Relaxed structures: LaNbO4

The amount of Sc in LaNbO4 was varied, by putting it in place of one La atom in cells of 48 and 24 atoms. In each cell the atoms and the lattice relaxed.

LaNbO4 (C2/c), relaxed in HISS+SOC:
{"group": "C2/c", "cell": {"a": 7.289, "b": 11.465, "c": 5.168, "beta": 130.42}, "sites": [["La", "4e", 0, 0.1304, 0.75], ["Nb", "4e", 0, 0.3986, 0.25], ["O", "8f", 0.1469, 0.2971, 0.1601], ["O", "8f", 0.2338, 0.4675, 0.6862]]}

Sc substituting for La in LaNbO4 (C2/c), 12.5% Sc, relaxed in HSE06:
{"group": "C2", "cell": {"a": 16.151, "b": 11.448, "c": 7.784, "beta": 115.62}, "sites": [["La", "2b", 0, 0.3153, 0.5], ["La", "4c", 0.1227, 0.5615, 0.8732], ["La", "4c", 0.1237, 0.0554, 0.3734], ["La", "4c", 0.2497, 0.3169, 0.2493], ["Nb", "2a", 0, 0.2915, 0], ["Nb", "2b", 0, 0.7941, 0.5], ["Nb", "4c", 0.1227, 0.0743, 0.875], ["Nb", "4c", 0.1239, 0.5889, 0.3695], ["Nb", "4c", 0.2423, 0.7953, 0.2391], ["O", "4c", 0.0103, 0.7321, 0.7392], ["O", "4c", 0.014, 0.2195, 0.2301], ["O", "4c", 0.0265, 0.9752, 0.8347], ["O", "4c", 0.0287, 0.4869, 0.3253], ["O", "4c", 0.0965, 0.3914, 0.0495], ["O", "4c", 0.0969, 0.8955, 0.5579], ["O", "4c", 0.1051, 0.6586, 0.1342], ["O", "4c", 0.1097, 0.1478, 0.6477], ["O", "4c", 0.1294, 0.6598, 0.5967], ["O", "4c", 0.1366, 0.1527, 0.1006], ["O", "4c", 0.1384, 0.8857, 0.1795], ["O", "4c", 0.1577, 0.3905, 0.6984], ["O", "4c", 0.2205, 0.4862, 0.4246], ["O", "4c", 0.223, 0.9789, 0.9336], ["O", "4c", 0.2368, 0.7193, 0.0209], ["O", "4c", 0.2455, 0.2194, 0.5341], ["Sc", "2a", 0, 0.8159, 0]]}

Sc substituting for La in LaNbO4 (C2/c), 12.5% Sc, relaxed in PBEsol:
{"group": "C2", "cell": {"a": 15.9, "b": 11.318, "c": 7.827, "beta": 115.58}, "sites": [["La", "2b", 0, 0.3165, 0.5], ["La", "4c", 0.1229, 0.5601, 0.8739], ["La", "4c", 0.1241, 0.0538, 0.3725], ["La", "4c", 0.2499, 0.3183, 0.25], ["Nb", "2a", 0, 0.2859, 0], ["Nb", "2b", 0, 0.7905, 0.5], ["Nb", "4c", 0.1233, 0.0805, 0.8751], ["Nb", "4c", 0.1235, 0.5924, 0.3693], ["Nb", "4c", 0.2438, 0.7904, 0.2403], ["O", "4c", 0.0064, 0.7303, 0.7396], ["O", "4c", 0.0082, 0.2159, 0.2304], ["O", "4c", 0.0276, 0.9745, 0.8364], ["O", "4c", 0.0281, 0.4849, 0.3248], ["O", "4c", 0.0964, 0.3921, 0.0513], ["O", "4c", 0.0971, 0.8974, 0.558], ["O", "4c", 0.1089, 0.6594, 0.1331], ["O", "4c", 0.1161, 0.1516, 0.6466], ["O", "4c", 0.126, 0.6607, 0.5985], ["O", "4c", 0.1325, 0.155, 0.1036], ["O", "4c", 0.1392, 0.8858, 0.1788], ["O", "4c", 0.1571, 0.3927, 0.6972], ["O", "4c", 0.2206, 0.4847, 0.4248], ["O", "4c", 0.2229, 0.9781, 0.9346], ["O", "4c", 0.2422, 0.7163, 0.0203], ["O", "4c", 0.2482, 0.2187, 0.5304], ["Sc", "2a", 0, 0.8193, 0]]}

Sc substituting for La in LaNbO4 (C2/c), 12.5% Sc, relaxed in r2SCAN:
{"group": "C2", "cell": {"a": 16.192, "b": 11.448, "c": 7.802, "beta": 115.6}, "sites": [["La", "2b", 0, 0.3155, 0.5], ["La", "4c", 0.1228, 0.5615, 0.8732], ["La", "4c", 0.1238, 0.0553, 0.3734], ["La", "4c", 0.2497, 0.3168, 0.2495], ["Nb", "2a", 0, 0.2915, 0], ["Nb", "2b", 0, 0.7945, 0.5], ["Nb", "4c", 0.1227, 0.0741, 0.875], ["Nb", "4c", 0.1237, 0.5887, 0.369], ["Nb", "4c", 0.2427, 0.7958, 0.2393], ["O", "4c", 0.01, 0.7322, 0.7397], ["O", "4c", 0.0133, 0.2189, 0.2302], ["O", "4c", 0.0263, 0.9738, 0.8351], ["O", "4c", 0.0284, 0.4857, 0.3243], ["O", "4c", 0.0968, 0.3925, 0.0506], ["O", "4c", 0.0972, 0.897, 0.5595], ["O", "4c", 0.1049, 0.6591, 0.1332], ["O", "4c", 0.1104, 0.1484, 0.6477], ["O", "4c", 0.1289, 0.6601, 0.5965], ["O", "4c", 0.1362, 0.1531, 0.1011], ["O", "4c", 0.1383, 0.8863, 0.1795], ["O", "4c", 0.157, 0.392, 0.697], ["O", "4c", 0.2207, 0.485, 0.425], ["O", "4c", 0.2231, 0.9773, 0.9355], ["O", "4c", 0.2377, 0.7186, 0.0212], ["O", "4c", 0.2457, 0.2191, 0.5339], ["Sc", "2a", 0, 0.8162, 0]]}

Sc substituting for La in LaNbO4 (C2/c), 12.5% Sc, relaxed in r2SCAN+D3(BJ):
{"group": "C2", "cell": {"a": 16.098, "b": 11.382, "c": 7.802, "beta": 115.57}, "sites": [["La", "2b", 0, 0.3158, 0.5], ["La", "4c", 0.1229, 0.561, 0.8733], ["La", "4c", 0.1241, 0.0549, 0.3734], ["La", "4c", 0.2497, 0.3172, 0.2498], ["Nb", "2a", 0, 0.2901, 0], ["Nb", "2b", 0, 0.7936, 0.5], ["Nb", "4c", 0.1227, 0.0752, 0.875], ["Nb", "4c", 0.1235, 0.5897, 0.3685], ["Nb", "4c", 0.2431, 0.7946, 0.2394], ["O", "4c", 0.0087, 0.7317, 0.7395], ["O", "4c", 0.0117, 0.2179, 0.2299], ["O", "4c", 0.0264, 0.9733, 0.8354], ["O", "4c", 0.0283, 0.485, 0.3238], ["O", "4c", 0.0967, 0.3928, 0.0514], ["O", "4c", 0.0971, 0.8977, 0.5603], ["O", "4c", 0.106, 0.6595, 0.1329], ["O", "4c", 0.1123, 0.1493, 0.648], ["O", "4c", 0.1277, 0.6604, 0.5964], ["O", "4c", 0.1348, 0.1536, 0.1012], ["O", "4c", 0.1387, 0.8866, 0.179], ["O", "4c", 0.1569, 0.3927, 0.6964], ["O", "4c", 0.2205, 0.4847, 0.425], ["O", "4c", 0.2231, 0.9769, 0.9363], ["O", "4c", 0.2392, 0.7178, 0.0212], ["O", "4c", 0.2466, 0.219, 0.5332], ["Sc", "2a", 0, 0.8175, 0]]}

Sc substituting for La in LaNbO4 (C2/c), 12.5% Sc, relaxed in HISS+SOC:
{"group": "C2", "cell": {"a": 15.95, "b": 11.358, "c": 7.824, "beta": 115.37}, "sites": [["La", "2b", 0, 0.3167, 0.5], ["La", "4c", 0.1231, 0.56, 0.8737], ["La", "4c", 0.1241, 0.0541, 0.3734], ["La", "4c", 0.2498, 0.3183, 0.25], ["Nb", "2a", 0, 0.2873, 0], ["Nb", "2b", 0, 0.7906, 0.5], ["Nb", "4c", 0.1228, 0.0791, 0.875], ["Nb", "4c", 0.1234, 0.5919, 0.3688], ["Nb", "4c", 0.2427, 0.791, 0.2387], ["O", "4c", 0.0068, 0.7308, 0.7377], ["O", "4c", 0.0094, 0.2174, 0.2284], ["O", "4c", 0.0278, 0.9759, 0.8365], ["O", "4c", 0.0289, 0.4867, 0.3249], ["O", "4c", 0.0958, 0.3904, 0.05], ["O", "4c", 0.0961, 0.895, 0.557], ["O", "4c", 0.1095, 0.6588, 0.1357], ["O", "4c", 0.1142, 0.1498, 0.6486], ["O", "4c", 0.1264, 0.6599, 0.5959], ["O", "4c", 0.1331, 0.1539, 0.101], ["O", "4c", 0.1395, 0.8849, 0.1792], ["O", "4c", 0.1587, 0.3903, 0.699], ["O", "4c", 0.2197, 0.4869, 0.4237], ["O", "4c", 0.2218, 0.9799, 0.9328], ["O", "4c", 0.241, 0.7178, 0.0212], ["O", "4c", 0.2481, 0.2196, 0.5336], ["Sc", "2a", 0, 0.8205, 0]]}

Sc substituting for La in LaNbO4 (C2/c), 25% Sc, relaxed in HSE06:
24
Lattice="0.2165 -5.6706 3.8381 0.2165 5.6706 3.8381 -7.2383 0 0.0799" pbc="T T T"
O -2.608 -0.314 0.725
Nb -4.47 1.224 1.009
O -6.332 -0.314 1.294
O -4.796 -2.355 2.486
O -1.146 3.308 2.622
O -4.169 0.526 2.779
La -2.613 -1.462 2.897
Nb -6.146 -1.218 2.965
La -6.11 4.209 2.96
O -0.339 -2.363 3.155
O -0.828 0.321 3.185
O -3.928 3.316 3.371
O -2.866 -3.286 4.535
O -5.74 -0.397 4.612
O -6.333 2.22 4.564
La -0.634 -4.2 4.808
Nb -0.634 1.25 4.808
Sc -4.253 1.371 4.848
O -2.767 -0.397 5.083
O -2.174 2.22 5.131
O -5.64 -3.286 5.16
O -0.44 0.321 6.43
Nb -2.36 -1.218 6.73
O -4.338 0.526 6.916

Sc substituting for La in LaNbO4 (C2/c), 25% Sc, relaxed in PBEsol:
24
Lattice="0.2349 -5.5991 3.8538 0.2349 5.5991 3.8538 -7.1558 0 0.0408" pbc="T T T"
O -2.608 -0.297 0.749
Nb -4.414 1.169 0.989
O -6.219 -0.297 1.228
O -4.726 -2.357 2.451
O -1.12 3.248 2.638
O -4.169 0.481 2.792
La -2.561 -1.454 2.893
Nb -6.056 -1.163 2.946
La -6.031 4.145 2.938
O -0.316 -2.351 3.153
O -0.761 0.299 3.151
O -3.866 3.242 3.381
O -2.804 -3.221 4.555
O -5.705 -0.366 4.638
O -6.234 2.208 4.553
La -0.601 -4.135 4.822
Nb -0.601 1.193 4.822
Sc -4.179 1.419 4.843
O -2.653 -0.366 5.047
O -5.554 -3.221 5.131
O -2.124 2.208 5.132
O -0.441 0.299 6.494
Nb -2.302 -1.163 6.739
O -4.189 0.481 6.894

Sc substituting for La in LaNbO4 (C2/c), 25% Sc, relaxed in r2SCAN:
24
Lattice="0.2133 -5.6627 3.8395 0.2133 5.6627 3.8395 -7.2766 0 0.0881" pbc="T T T"
O -2.627 -0.306 0.723
Nb -4.495 1.235 1.015
O -6.362 -0.306 1.307
O -4.816 -2.376 2.481
O -1.146 3.28 2.649
O -4.191 0.527 2.787
La -2.633 -1.456 2.902
Nb -6.181 -1.234 2.974
La -6.143 4.206 2.968
O -0.354 -2.383 3.132
O -0.837 0.31 3.192
O -3.96 3.286 3.388
O -2.877 -3.258 4.562
O -5.769 -0.393 4.616
O -6.36 2.227 4.57
La -0.643 -4.198 4.81
Nb -0.643 1.264 4.81
Sc -4.281 1.395 4.854
O -5.685 -3.258 5.146
O -2.794 -0.393 5.093
O -2.202 2.227 5.138
O -0.449 0.31 6.429
Nb -2.381 -1.234 6.734
O -4.371 0.527 6.922

Sc substituting for La in LaNbO4 (C2/c), 25% Sc, relaxed in r2SCAN+D3(BJ):
24
Lattice="0.217 -5.6286 3.8352 0.217 5.6286 3.8352 -7.2466 0 0.0793" pbc="T T T"
O -2.626 -0.302 0.726
Nb -4.475 1.22 1.008
O -6.324 -0.302 1.291
O -4.791 -2.372 2.467
O -1.14 3.251 2.653
O -4.188 0.515 2.784
La -2.615 -1.45 2.895
Nb -6.148 -1.22 2.965
La -6.117 4.179 2.957
O -0.346 -2.378 3.12
O -0.817 0.304 3.179
O -3.942 3.256 3.385
O -2.86 -3.229 4.564
O -5.754 -0.384 4.613
O -6.328 2.22 4.558
La -0.635 -4.171 4.804
Nb -0.635 1.251 4.804
Sc -4.258 1.406 4.844
O -5.656 -3.229 5.123
O -2.761 -0.384 5.074
O -2.187 2.22 5.129
O -0.452 0.304 6.429
Nb -2.368 -1.22 6.722
O -4.327 0.515 6.903

Sc substituting for La in LaNbO4 (C2/c), 25% Sc, relaxed in HISS+SOC:
24
Lattice="0.2371 -5.6241 3.8535 0.2371 5.6241 3.8535 -7.1805 0 0.0381" pbc="T T T"
O -2.618 -0.307 0.729
Nb -4.429 1.176 0.987
O -6.239 -0.307 1.246
O -4.748 -2.342 2.463
O -1.14 3.293 2.621
O -4.17 0.495 2.775
La -2.567 -1.462 2.893
Nb -6.07 -1.173 2.944
La -6.053 4.162 2.935
O -0.3 -2.331 3.169
O -0.764 0.314 3.17
O -3.872 3.283 3.365
O -2.826 -3.265 4.541
O -5.715 -0.379 4.619
O -6.271 2.203 4.555
La -0.601 -4.154 4.822
Nb -0.601 1.202 4.822
Sc -4.191 1.398 4.841
O -5.557 -3.265 5.14
O -2.668 -0.379 5.063
O -2.112 2.203 5.127
O -0.438 0.314 6.474
Nb -2.313 -1.173 6.738
O -4.213 0.495 6.906
